Relaxed structures: YSc2InN4

One point defect at a time was put into YSc2InN4: In vacancy; In-on-Sc antisite (site 2 of 2). The perfect cell has 32 atoms. Its lattice was held, and the atoms relaxed.

A neutral In-on-Sc antisite (site 2 of 2) in YSc2InN4 (P2/m), 32-atom cell, relaxed in PBEsol (VASP):
{"group": "C2/m", "cell": {"a": 13.001, "b": 6.55, "c": 9.261, "beta": 90.74}, "sites": [["In", "2a", 0, 0, 0], ["In", "8j", 0.1263, 0.2517, 0.7487], ["N", "4i", 0.0014, 0, 0.2484], ["N", "4i", 0.0043, 0.5, 0.2446], ["N", "4i", 0.2437, 0, 0.2558], ["N", "4i", 0.2451, 0.5, 0.2567], ["N", "8j", 0.1227, 0.2578, 0.0074], ["N", "8j", 0.1303, 0.2508, 0.4912], ["Sc", "2b", 0, 0.5, 0], ["Sc", "4i", 0.2499, 0, 0.4999], ["Sc", "8j", 0.125, 0.2517, 0.2504], ["Y", "2c", 0, 0, 0.5], ["Y", "2d", 0, 0.5, 0.5], ["Y", "4i", 0.2481, 0, 0.9993]]}
